Relaxed structures: Pd4Au3Al

One point defect at a time was put into Pd4Au3Al: Au-on-Al antisite; Al-on-Au antisite (next to 4 Al and 8 Pd); Au vacancy (next to 4 Au and 8 Pd). The perfect cell has 32 atoms. Its lattice was held, and the atoms relaxed.

A neutral Au-on-Al antisite in Pd4Au3Al (I4/mmm), 32-atom cell, relaxed in r2SCAN:
{"group": "C2/m", "cell": {"a": 11.679, "b": 11.679, "c": 7.915, "beta": 111.65}, "sites": [["Al", "2b", 0, 0.5, 0], ["Al", "4e", 0.25, 0.25, 0], ["Au", "2a", 0, 0, 0], ["Au", "4g", 0, 0.2472, 0], ["Au", "4i", 0.124, 0.5, 0.5009], ["Au", "4i", 0.1253, 0, 0.4964], ["Au", "4i", 0.2473, 0, 0.9994], ["Au", "8j", 0.1239, 0.2511, 0.496], ["Pd", "8j", 0.0655, 0.3764, 0.7671], ["Pd", "8j", 0.0697, 0.1301, 0.7555], ["Pd", "8j", 0.1824, 0.3766, 0.2346], ["Pd", "8j", 0.1916, 0.1303, 0.2431]]}

A neutral Au-on-Al antisite in Pd4Au3Al (I4/mmm), 32-atom cell, relaxed in PBEsol:
{"group": "C2/m", "cell": {"a": 11.554, "b": 11.554, "c": 7.891, "beta": 111.47}, "sites": [["Al", "2b", 0, 0.5, 0], ["Al", "4e", 0.25, 0.25, 0], ["Au", "2a", 0, 0, 0], ["Au", "4g", 0, 0.248, 0], ["Au", "4i", 0.1241, 0.5, 0.5004], ["Au", "4i", 0.1252, 0, 0.497], ["Au", "4i", 0.248, 0, 0.9996], ["Au", "8j", 0.1242, 0.2509, 0.4971], ["Pd", "8j", 0.0651, 0.3761, 0.7643], ["Pd", "8j", 0.0684, 0.1291, 0.7549], ["Pd", "8j", 0.1834, 0.3762, 0.237], ["Pd", "8j", 0.1906, 0.1293, 0.244]]}

A neutral Al-on-Au antisite (next to 4 Al and 8 Pd) in Pd4Au3Al (I4/mmm), 32-atom cell, relaxed in r2SCAN:
{"group": "C2/m", "cell": {"a": 11.679, "b": 11.679, "c": 7.915, "beta": 111.65}, "sites": [["Al", "2a", 0, 0, 0], ["Al", "4g", 0, 0.258, 0], ["Al", "4i", 0.242, 0.5, 0.9998], ["Au", "2b", 0, 0.5, 0], ["Au", "4e", 0.25, 0.25, 0], ["Au", "4i", 0.1223, 0, 0.4974], ["Au", "4i", 0.1277, 0.5, 0.5016], ["Au", "8j", 0.1254, 0.2478, 0.5019], ["Pd", "8j", 0.0654, 0.3742, 0.76], ["Pd", "8j", 0.0654, 0.1202, 0.7799], ["Pd", "8j", 0.1753, 0.1204, 0.2207], ["Pd", "8j", 0.1855, 0.3744, 0.2391]]}

A neutral Al-on-Au antisite (next to 4 Al and 8 Pd) in Pd4Au3Al (I4/mmm), 32-atom cell, relaxed in PBEsol:
{"group": "C2/m", "cell": {"a": 11.554, "b": 11.554, "c": 7.891, "beta": 111.47}, "sites": [["Al", "2a", 0, 0, 0], ["Al", "4g", 0, 0.2582, 0], ["Al", "4i", 0.2418, 0.5, 0.9998], ["Au", "2b", 0, 0.5, 0], ["Au", "4e", 0.25, 0.25, 0], ["Au", "4i", 0.1224, 0, 0.4975], ["Au", "4i", 0.1276, 0.5, 0.5016], ["Au", "8j", 0.1254, 0.2479, 0.5018], ["Pd", "8j", 0.0649, 0.3742, 0.7583], ["Pd", "8j", 0.0652, 0.1208, 0.777], ["Pd", "8j", 0.1766, 0.1209, 0.2237], ["Pd", "8j", 0.1859, 0.3745, 0.2408]]}

A neutral Au vacancy (next to 4 Au and 8 Pd) in Pd4Au3Al (I4/mmm), 32-atom cell, relaxed in r2SCAN:
31
Lattice="-2.0646 -2.0646 7.3572 8.2585 0 0 0 8.2585 0" pbc="T T T"
Au 0 0 0.001
Au 4.131 -0.002 0.006
Al 2.069 2.069 0.006
Au -0.002 4.131 0.006
Au 4.13 4.13 0.002
Pd 6.194 0.001 1.75
Pd 0.001 6.194 1.75
Pd 2.065 -0.003 1.752
Pd -0.003 2.065 1.752
Pd 4.13 2.086 1.76
Pd 2.086 4.13 1.76
Pd 6.172 4.127 1.76
Pd 4.127 6.172 1.76
Au -0.002 -0.002 3.667
Au 4.131 -0.001 3.671
Au 2.1 2.1 3.689
Au 6.157 2.101 3.691
Au -0.001 4.131 3.671
Au 2.101 6.157 3.691
Au 6.157 6.157 3.689
Pd 2.065 0 5.606
Pd 6.194 0.001 5.608
Pd 0 2.065 5.606
Pd 4.129 2.086 5.603
Pd 2.086 4.129 5.603
Pd 6.174 4.129 5.606
Pd 0.001 6.194 5.608
Pd 4.129 6.174 5.606
Al 4.126 0.006 7.331
Al 0.006 4.126 7.331
Al 4.125 4.125 7.346

A neutral Au vacancy (next to 4 Au and 8 Pd) in Pd4Au3Al (I4/mmm), 32-atom cell, relaxed in PBEsol:
31
Lattice="-2.0425 -2.0425 7.3437 8.1699 0 0 0 8.1699 0" pbc="T T T"
Al 2.046 2.046 0.006
Au 4.088 4.088 0.003
Au 8.167 4.088 0.006
Au 4.088 8.167 0.006
Au 8.168 8.168 0
Pd 2.043 -0.003 1.761
Pd 6.127 0.001 1.762
Pd -0.003 2.043 1.761
Pd 4.087 2.065 1.771
Pd 2.065 4.087 1.771
Pd 6.104 4.084 1.774
Pd 0.001 6.127 1.762
Pd 4.084 6.104 1.774
Au -0.001 -0.001 3.663
Au 4.086 -0.001 3.668
Au 2.073 2.073 3.679
Au 6.096 2.074 3.681
Au -0.001 4.086 3.668
Au 2.074 6.096 3.681
Au 6.096 6.096 3.681
Pd 2.042 0 5.584
Pd 6.127 0.002 5.586
Pd 0 2.042 5.584
Pd 4.085 2.067 5.575
Pd 2.067 4.085 5.575
Pd 6.105 4.084 5.579
Pd 0.002 6.127 5.586
Pd 4.084 6.105 5.579
Al 4.081 0.005 7.316
Al 0.005 4.081 7.316
Al 4.081 4.081 7.335
